Tetragonal MnCo3Al2Ga2 from first principles

This crystal was built from MnCo3Ga4 (P4/mmm) by making a 2 + 2 superlattice of Ga and Al (001) planes.

Method
We optimised the atoms and lattice with plane-wave PBEsol in VASP, keeping the symmetry. For comparison we relaxed it with the machine-learned potential PET-OMat-S.

Computing times, on virtual CPUs of a shared AMD EPYC server
Method | k-points | One run
PBEsol (VASP) | 12×12×3 | not given
MS2 (GPAW) | 12×12×3 | 10 min on 8 CPUs
PET-OMat-S | n/a | under 1 s on 1 CPU
PBEsol+DMFT (w2dynamics) | 12×12×4 | not given
One run is the wall time to compute the 8-atom cell from scratch, at fixed geometry with those k-points, plus any analysis of its bands, orbitals and charges, which differs between methods. DMFT's k-points and times are for primitive cells, which can have fewer atoms, and one run covers its bands and all the iterations of its loop.

The formation energy's elemental references include antiferromagnetic fcc Mn. The anisotropy is the energy with the spins across an axis, as a mean over such directions, less that with them along it. Here that axis is the crystal's main axis of symmetry. It is the spin-orbit part alone, with no dipolar or shape energy, for a perfectly ordered crystal at 0 K, from the magnetic force theorem on a finer k-mesh than the one listed (in the first method, 23×23×6). In tests on 17 metals, PBEsol gave the measured sign for 16, but came within a factor of two for only 10. Bulk MnCo3Al2Ga2 (2 + 2 superlattice) was computed with parallel spins. At its relaxed geometry under PBEsol, one antiparallel start ends about 195 meV per magnetic atom higher, and no other order was tried.

Structure
data_MnCo3Al2Ga2
_symmetry_space_group_name_H-M 'P4mm'
_symmetry_Int_Tables_number 99
_cell_length_a 2.805
_cell_length_b 2.805
_cell_length_c 11.876
_cell_angle_alpha 90
_cell_angle_beta 90
_cell_angle_gamma 90
loop_
_atom_site_label
_atom_site_fract_x
_atom_site_fract_y
_atom_site_fract_z
Mn1 0 0 0.9999
Co1 0 0 0.4994
Co2 0 0 0.2582
Co3 0 0 0.7417
Al1 0.5 0.5 0.1378
Ga1 0.5 0.5 0.865
Al2 0.5 0.5 0.3777
Ga2 0.5 0.5 0.6202

Stability
At 0 K, PET-OMat-S finds no imaginary vibration in a supercell of 32 atoms.

Properties
Formation energy (eV/atom): PBEsol gives −0.413, PET-OMat-S gives −0.377
Spin moment per atom (μB): PBEsol gives 0.28
Volume per atom (Å³): PBEsol gives 11.68, PET-OMat-S gives 12.14
Magnetocrystalline anisotropy (positive for an easy axis), in meV/atom: PBEsol gives 0.062

It has no band gap in PBEsol, and the states at the Fermi level are mainly Co d and Mn d. Dynamical mean-field theory (PBEsol+DMFT in w2dynamics; U = 7.3 eV and J = 0.88 eV on Co d; U = 6 eV and J = 0.76 eV on Mn d) describes the paramagnet at 600 K. Such results depend on U and J. The paramagnet is a bad metal, in which d electrons of Mn scatter too strongly to form quasiparticles, so it has no mass enhancement. It has unscreened d moments of up to 2.2 μB.